Tetragonal SrAgAs from first principles

SrAgAs was modelled from SrAuAs (P-6m2) by replacing Au by Ag, then relaxing it anew from a structure of space group I41md.

Method
Structure relaxed by r2SCAN in our DFT code. Relaxed separately: the hybrid HSE06 (our DFT code), PBEsol (our DFT code) and the machine-learned potential PET-MAD-S 1.6.

Computing times, on virtual CPUs of a shared AMD EPYC server
Method | k-points | One run
r2SCAN (our DFT code) | 9×9×9 | 1.8 min on 1 CPU
PBEsol (our DFT code) | 9×9×9 | 58 s on 1 CPU
MGGAC (VASP) | 9×9×9 | not given
rSCAN (GPAW) | 9×9×9 | not given
HSE06 (our DFT code) | 9×9×9 | 58 s on 16 CPUs
PET-MAD-S 1.6 | n/a | under 1 s on 1 CPU
One run is the wall time to compute the 6-atom cell from scratch, at fixed geometry with those k-points, plus any analysis of its bands, orbitals and charges, which differs between methods.

The density of states is a broadened average over interpolated bands, and can be 20% or more from the value at the Fermi level itself.

Structure
data_SrAgAs
_symmetry_space_group_name_H-M 'I41md'
_symmetry_Int_Tables_number 109
_cell_length_a 4.418
_cell_length_b 4.418
_cell_length_c 15.684
_cell_angle_alpha 90
_cell_angle_beta 90
_cell_angle_gamma 90
loop_
_atom_site_label
_atom_site_fract_x
_atom_site_fract_y
_atom_site_fract_z
As1 0 0 0.1677
Sr1 0 0 0.7493
Ag1 0 0 0.3331

Properties
Property | r2SCAN | HSE06 | PBEsol | PET-MAD-S 1.6
Band gap (eV) | 0.03 | 0.27 | 0.00 | n/a
Formation energy (eV/atom) | −0.859 | −0.820 | −0.738 | −0.858
Volume per atom (Å³) | 25.51 | 25.72 | 24.67 | 25.48
Bulk modulus (GPa) | 56 | 53 | 58 | 53
Density of states at E_F (states/eV per atom) | n/a | n/a | 0.19 | n/a
Shear modulus (GPa) | 25 | 24 | 26 | 24
Debye temperature from elasticity (K) | 235 | 230 | 238 | 227
Highest phonon at Γ (cm⁻¹) | n/a | 194 | 199 | 187

Experiment
A sample of this composition has been made, with a cell that fits P63/mmc (Świątek, 2025).

Stability
At 0 K, PBEsol finds no imaginary vibration at the zone centre. In r2SCAN another structure, of space group P63/mmc, lies 70 meV/atom lower.